Relaxed structures: Mg5Sb

In Mg5Sb, one Mg atom in 30 (site 2 of 3) was replaced by Li, Mn or Sn. All runs used one cell of 36 atoms, in which the atoms and the lattice relaxed.

Mg5Sb (Cmmm), relaxed in PBEsol:
{"group": "Cmmm", "cell": {"a": 4.433, "b": 13.913, "c": 4.369}, "sites": [["Mg", "2a", 0, 0, 0], ["Mg", "4i", 0, 0.331, 0], ["Mg", "4j", 0, 0.1673, 0.5], ["Sb", "2c", 0, 0.5, 0.5]]}

Li substituting for Mg (site 2 of 3) in Mg5Sb (Cmmm), 1 in 30, relaxed in r2SCAN:
{"group": "Amm2", "cell": {"a": 8.749, "b": 13.212, "c": 13.996}, "sites": [["Li", "2a", 0, 0, 0.668], ["Mg", "2a", 0, 0, 0.0038], ["Mg", "2a", 0, 0, 0.3324], ["Mg", "2b", 0.5, 0, 0.0027], ["Mg", "2b", 0.5, 0, 0.3326], ["Mg", "2b", 0.5, 0, 0.6633], ["Mg", "4c", 0.2497, 0, 0.5006], ["Mg", "4c", 0.2505, 0, 0.1657], ["Mg", "4d", 0, 0.1656, 0.5034], ["Mg", "4d", 0, 0.1661, 0.834], ["Mg", "4d", 0, 0.1672, 0.1641], ["Mg", "4e", 0.5, 0.1659, 0.8333], ["Mg", "4e", 0.5, 0.1664, 0.5026], ["Mg", "4e", 0.5, 0.1675, 0.1636], ["Mg", "8f", 0.2486, 0.165, 0.6663], ["Mg", "8f", 0.2504, 0.1667, 0.0006], ["Sb", "4c", 0.2478, 0, 0.8303], ["Sb", "8f", 0.2496, 0.1667, 0.3335]]}

Li substituting for Mg (site 2 of 3) in Mg5Sb (Cmmm), 1 in 30, relaxed in PBEsol:
{"group": "Amm2", "cell": {"a": 8.763, "b": 13.229, "c": 13.88}, "sites": [["Li", "2a", 0, 0, 0.6688], ["Mg", "2a", 0, 0, 0.0032], ["Mg", "2a", 0, 0, 0.3327], ["Mg", "2b", 0.5, 0, 0.0022], ["Mg", "2b", 0.5, 0, 0.3329], ["Mg", "2b", 0.5, 0, 0.6638], ["Mg", "4c", 0.249, 0, 0.501], ["Mg", "4c", 0.2508, 0, 0.1659], ["Mg", "4d", 0, 0.1655, 0.5034], ["Mg", "4d", 0, 0.1662, 0.8338], ["Mg", "4d", 0, 0.1669, 0.1643], ["Mg", "4e", 0.5, 0.1658, 0.8332], ["Mg", "4e", 0.5, 0.1663, 0.5024], ["Mg", "4e", 0.5, 0.1676, 0.1639], ["Mg", "8f", 0.2482, 0.1651, 0.6663], ["Mg", "8f", 0.2502, 0.1666, 0.0004], ["Sb", "4c", 0.2471, 0, 0.8301], ["Sb", "8f", 0.2495, 0.1667, 0.3334]]}

Mn substituting for Mg (site 2 of 3) in Mg5Sb (Cmmm), 1 in 30, spin-polarized, relaxed in r2SCAN:
{"group": "Amm2", "cell": {"a": 8.763, "b": 13.151, "c": 13.942}, "sites": [["Mg", "2a", 0, 0, 0.0034], ["Mg", "2a", 0, 0, 0.3323], ["Mg", "2b", 0.5, 0, 0.004], ["Mg", "2b", 0.5, 0, 0.3341], ["Mg", "2b", 0.5, 0, 0.6634], ["Mg", "4c", 0.2445, 0, 0.5032], ["Mg", "4c", 0.2528, 0, 0.1663], ["Mg", "4d", 0, 0.1639, 0.8311], ["Mg", "4d", 0, 0.1653, 0.5051], ["Mg", "4d", 0, 0.1654, 0.1641], ["Mg", "4e", 0.5, 0.1657, 0.503], ["Mg", "4e", 0.5, 0.1657, 0.8335], ["Mg", "4e", 0.5, 0.1697, 0.1641], ["Mg", "8f", 0.2441, 0.1631, 0.666], ["Mg", "8f", 0.2502, 0.1667, 0.0004], ["Mn", "2a", 0, 0, 0.6597], ["Sb", "4c", 0.2472, 0, 0.8304], ["Sb", "8f", 0.2488, 0.1673, 0.3339]]}

Mn substituting for Mg (site 2 of 3) in Mg5Sb (Cmmm), 1 in 30, spin-polarized, relaxed in PBEsol:
{"group": "Amm2", "cell": {"a": 8.777, "b": 13.128, "c": 13.798}, "sites": [["Mg", "2a", 0, 0, 0.0023], ["Mg", "2a", 0, 0, 0.3319], ["Mg", "2b", 0.5, 0, 0.0036], ["Mg", "2b", 0.5, 0, 0.3344], ["Mg", "2b", 0.5, 0, 0.6639], ["Mg", "4c", 0.2424, 0, 0.5046], ["Mg", "4c", 0.2537, 0, 0.1662], ["Mg", "4d", 0, 0.1638, 0.5064], ["Mg", "4d", 0, 0.1641, 0.8303], ["Mg", "4d", 0, 0.1647, 0.164], ["Mg", "4e", 0.5, 0.1647, 0.8334], ["Mg", "4e", 0.5, 0.1653, 0.5029], ["Mg", "4e", 0.5, 0.1708, 0.1647], ["Mg", "8f", 0.2416, 0.1617, 0.6661], ["Mg", "8f", 0.2501, 0.1669, 0], ["Mn", "2a", 0, 0, 0.6622], ["Sb", "4c", 0.2435, 0, 0.8281], ["Sb", "8f", 0.2483, 0.1673, 0.334]]}

Sn substituting for Mg (site 2 of 3) in Mg5Sb (Cmmm), 1 in 30, relaxed in r2SCAN:
{"group": "Amm2", "cell": {"a": 8.864, "b": 13.104, "c": 14.076}, "sites": [["Mg", "2a", 0, 0, 0.0093], ["Mg", "2a", 0, 0, 0.3317], ["Mg", "2b", 0.5, 0, 0.0065], ["Mg", "2b", 0.5, 0, 0.3324], ["Mg", "2b", 0.5, 0, 0.6655], ["Mg", "4c", 0.2517, 0, 0.1689], ["Mg", "4c", 0.2592, 0, 0.4951], ["Mg", "4d", 0, 0.1527, 0.8302], ["Mg", "4d", 0, 0.1678, 0.1666], ["Mg", "4d", 0, 0.1767, 0.4936], ["Mg", "4e", 0.5, 0.168, 0.506], ["Mg", "4e", 0.5, 0.1681, 0.8344], ["Mg", "4e", 0.5, 0.1691, 0.1654], ["Mg", "8f", 0.2445, 0.1614, 0.6665], ["Mg", "8f", 0.2519, 0.1657, 0.0038], ["Sb", "4c", 0.2601, 0, 0.8427], ["Sb", "8f", 0.2483, 0.1672, 0.3354], ["Sn", "2a", 0, 0, 0.626]]}

Sn substituting for Mg (site 2 of 3) in Mg5Sb (Cmmm), 1 in 30, relaxed in PBEsol:
{"group": "Amm2", "cell": {"a": 8.921, "b": 13.1, "c": 13.918}, "sites": [["Mg", "2a", 0, 0, 0.0088], ["Mg", "2a", 0, 0, 0.3317], ["Mg", "2b", 0.5, 0, 0.0061], ["Mg", "2b", 0.5, 0, 0.3326], ["Mg", "2b", 0.5, 0, 0.6653], ["Mg", "4c", 0.2509, 0, 0.1689], ["Mg", "4c", 0.2566, 0, 0.4957], ["Mg", "4d", 0, 0.1524, 0.8294], ["Mg", "4d", 0, 0.1683, 0.1666], ["Mg", "4d", 0, 0.1755, 0.4946], ["Mg", "4e", 0.5, 0.1673, 0.5049], ["Mg", "4e", 0.5, 0.1684, 0.8345], ["Mg", "4e", 0.5, 0.1687, 0.1653], ["Mg", "8f", 0.2466, 0.1622, 0.6667], ["Mg", "8f", 0.2513, 0.1661, 0.0031], ["Sb", "4c", 0.2609, 0, 0.8415], ["Sb", "8f", 0.2476, 0.168, 0.335], ["Sn", "2a", 0, 0, 0.6332]]}
